Relaxed structures: Ru2CoNiAl4

In Ru2CoNiAl4, every Ru atom was replaced by Ag, W or Ir. Each began in the structure of Ru2CoNiAl4, and the atoms and the lattice relaxed within its symmetry.

Ru2CoNiAl4 (P4mm), relaxed in vdW-DF3-opt1 (Quantum ESPRESSO):
{"group": "P4mm", "cell": {"a": 2.948, "c": 11.532}, "sites": [["Al", "1b", 0.5, 0.5, 0.1269], ["Al", "1b", 0.5, 0.5, 0.3664], ["Al", "1b", 0.5, 0.5, 0.6251], ["Al", "1b", 0.5, 0.5, 0.882], ["Co", "1a", 0, 0, 0.2415], ["Ni", "1a", 0, 0, 0.0072], ["Ru", "1a", 0, 0, 0.4927], ["Ru", "1a", 0, 0, 0.7582]]}

Ag2CoNiAl4 (P4mm), spin-polarized, relaxed in PBEsol (our DFT code):
{"group": "P4mm", "cell": {"a": 2.876, "c": 13.265}, "sites": [["Ag", "1a", 0, 0, 0.4813], ["Ag", "1a", 0, 0, 0.7657], ["Al", "1b", 0.5, 0.5, 0.1278], ["Al", "1b", 0.5, 0.5, 0.3353], ["Al", "1b", 0.5, 0.5, 0.6235], ["Al", "1b", 0.5, 0.5, 0.9133], ["Co", "1a", 0, 0, 0.2353], ["Ni", "1a", 0, 0, 0.0178]]}

W2CoNiAl4 (P4mm), unstable to distortion according to a learned potential, relaxed in PBEsol (our DFT code):
{"group": "P4mm", "cell": {"a": 2.732, "c": 14.272}, "sites": [["Al", "1b", 0.5, 0.5, 0.1292], ["Al", "1b", 0.5, 0.5, 0.3364], ["Al", "1b", 0.5, 0.5, 0.6239], ["Al", "1b", 0.5, 0.5, 0.9108], ["Co", "1a", 0, 0, 0.2318], ["Ni", "1a", 0, 0, 0.0205], ["W", "1a", 0, 0, 0.4801], ["W", "1a", 0, 0, 0.7675]]}

W2CoNiAl4 (P4mm), unstable to distortion according to a learned potential, relaxed in vdW-DF3-opt1 (Quantum ESPRESSO):
{"group": "P4mm", "cell": {"a": 2.74, "c": 14.317}, "sites": [["Al", "1b", 0.5, 0.5, 0.1292], ["Al", "1b", 0.5, 0.5, 0.3352], ["Al", "1b", 0.5, 0.5, 0.6238], ["Al", "1b", 0.5, 0.5, 0.9119], ["Co", "1a", 0, 0, 0.2313], ["Ni", "1a", 0, 0, 0.0209], ["W", "1a", 0, 0, 0.4797], ["W", "1a", 0, 0, 0.7679]]}

Ag2CoNiAl4 (P4mm), held on the lattice of Ru2CoNiAl4, spin-polarized, relaxed in r2SCAN (our DFT code):
{"group": "P4mm", "cell": {"a": 2.942, "c": 11.518}, "sites": [["Ag", "1a", 0, 0, 0.4866], ["Ag", "1a", 0, 0, 0.7639], ["Al", "1b", 0.5, 0.5, 0.1261], ["Al", "1b", 0.5, 0.5, 0.3458], ["Al", "1b", 0.5, 0.5, 0.6251], ["Al", "1b", 0.5, 0.5, 0.9033], ["Co", "1a", 0, 0, 0.2402], ["Ni", "1a", 0, 0, 0.009]]}

Ag2CoNiAl4 (P4mm), held on the lattice of Ru2CoNiAl4, spin-polarized, relaxed in PBEsol (our DFT code):
{"group": "P4mm", "cell": {"a": 2.938, "c": 11.498}, "sites": [["Ag", "1a", 0, 0, 0.4865], ["Ag", "1a", 0, 0, 0.7636], ["Al", "1b", 0.5, 0.5, 0.1259], ["Al", "1b", 0.5, 0.5, 0.3463], ["Al", "1b", 0.5, 0.5, 0.6249], ["Al", "1b", 0.5, 0.5, 0.903], ["Co", "1a", 0, 0, 0.2403], ["Ni", "1a", 0, 0, 0.0095]]}
